Relaxed structures: SnSe2O6

A uniaxial stress strained SnSe2O6 along [001]. Positive strain is tensile. Indices refer to the conventional cell of the ordered crystal (Pa-3). The atoms and the rest of the lattice relaxed, so that the only stress is the imposed one.

SnSe2O6 (Pa-3), -1.5% uniaxial strain along [001], relaxed in r2SCAN (VASP):
{"group": "Pbca", "cell": {"a": 8.108, "b": 8.278, "c": 8.279}, "sites": [["O", "8c", 0.0297, 0.7439, 0.4644], ["O", "8c", 0.0311, 0.5353, 0.7438], ["O", "8c", 0.2484, 0.0329, 0.9682], ["Se", "8c", 0.1658, 0.6664, 0.8342], ["Sn", "4a", 0, 0, 0]]}

SnSe2O6 (Pa-3), -1.5% uniaxial strain along [001], relaxed in PBEsol (Quantum ESPRESSO):
{"group": "Pbca", "cell": {"a": 8.112, "b": 8.285, "c": 8.291}, "sites": [["O", "8c", 0.0292, 0.7447, 0.4658], ["O", "8c", 0.0293, 0.5353, 0.7445], ["O", "8c", 0.2494, 0.0312, 0.9684], ["Se", "8c", 0.1656, 0.6662, 0.8344], ["Sn", "4a", 0, 0, 0]]}

SnSe2O6 (Pa-3), -0.75% uniaxial strain along [001], relaxed in r2SCAN (VASP):
{"group": "Pbca", "cell": {"a": 8.169, "b": 8.256, "c": 8.254}, "sites": [["O", "8c", 0.0313, 0.2444, 0.9652], ["O", "8c", 0.0325, 0.0341, 0.2444], ["O", "8c", 0.2467, 0.5335, 0.4677], ["Se", "8c", 0.1662, 0.1665, 0.3338], ["Sn", "4a", 0, 0, 0]]}

SnSe2O6 (Pa-3), -0.75% uniaxial strain along [001], relaxed in PBEsol (Quantum ESPRESSO):
{"group": "Pbca", "cell": {"a": 8.174, "b": 8.263, "c": 8.264}, "sites": [["O", "8c", 0.0307, 0.5339, 0.7452], ["O", "8c", 0.0308, 0.7452, 0.4668], ["O", "8c", 0.2476, 0.0317, 0.968], ["Se", "8c", 0.1659, 0.6662, 0.8341], ["Sn", "4a", 0, 0, 0]]}

SnSe2O6 (Pa-3), +0.75% uniaxial strain along [001], relaxed in r2SCAN (VASP):
{"group": "Pbca", "cell": {"a": 8.209, "b": 8.293, "c": 8.21}, "sites": [["O", "8c", 0.0331, 0.0343, 0.2455], ["O", "8c", 0.0333, 0.2433, 0.9655], ["O", "8c", 0.2455, 0.5354, 0.4684], ["Se", "8c", 0.1669, 0.1668, 0.3334], ["Sn", "4a", 0, 0, 0]]}

SnSe2O6 (Pa-3), +0.75% uniaxial strain along [001], relaxed in PBEsol (Quantum ESPRESSO):
{"group": "Pbca", "cell": {"a": 8.214, "b": 8.216, "c": 8.297}, "sites": [["O", "8c", 0.0311, 0.7464, 0.4664], ["O", "8c", 0.0327, 0.533, 0.7442], ["O", "8c", 0.2464, 0.0313, 0.9661], ["Se", "8c", 0.1663, 0.6665, 0.8335], ["Sn", "4a", 0, 0, 0]]}

SnSe2O6 (Pa-3), +1.5% uniaxial strain along [001], relaxed in r2SCAN (VASP):
{"group": "Pbca", "cell": {"a": 8.187, "b": 8.19, "c": 8.355}, "sites": [["O", "8c", 0.0304, 0.7459, 0.463], ["O", "8c", 0.0353, 0.534, 0.7416], ["O", "8c", 0.2459, 0.0326, 0.9642], ["Se", "8c", 0.1668, 0.6674, 0.8327], ["Sn", "4a", 0, 0, 0]]}

SnSe2O6 (Pa-3), +1.5% uniaxial strain along [001], relaxed in PBEsol (Quantum ESPRESSO):
{"group": "Pbca", "cell": {"a": 8.189, "b": 8.194, "c": 8.359}, "sites": [["O", "8c", 0.0297, 0.7469, 0.4648], ["O", "8c", 0.0332, 0.5337, 0.7425], ["O", "8c", 0.247, 0.0305, 0.9647], ["Se", "8c", 0.1663, 0.6669, 0.8332], ["Sn", "4a", 0, 0, 0]]}

SnSe2O6 (Pa-3), +1.5% uniaxial strain along [001], other dimensions held, relaxed in r2SCAN (VASP):
{"group": "Pbca", "cell": {"a": 8.231, "b": 8.231, "c": 8.355}, "sites": [["O", "8c", 0.0326, 0.7444, 0.4614], ["O", "8c", 0.0374, 0.5353, 0.7412], ["O", "8c", 0.2444, 0.0353, 0.9634], ["Se", "8c", 0.1682, 0.6687, 0.8314], ["Sn", "4a", 0, 0, 0]]}

SnSe2O6 (Pa-3), +1.5% uniaxial strain along [001], other dimensions held, relaxed in PBEsol (Quantum ESPRESSO):
{"group": "Pbca", "cell": {"a": 8.236, "b": 8.236, "c": 8.359}, "sites": [["O", "8c", 0.0319, 0.7454, 0.4632], ["O", "8c", 0.0355, 0.5348, 0.7421], ["O", "8c", 0.2453, 0.0334, 0.9639], ["Se", "8c", 0.1678, 0.6683, 0.8319], ["Sn", "4a", 0, 0, 0]]}
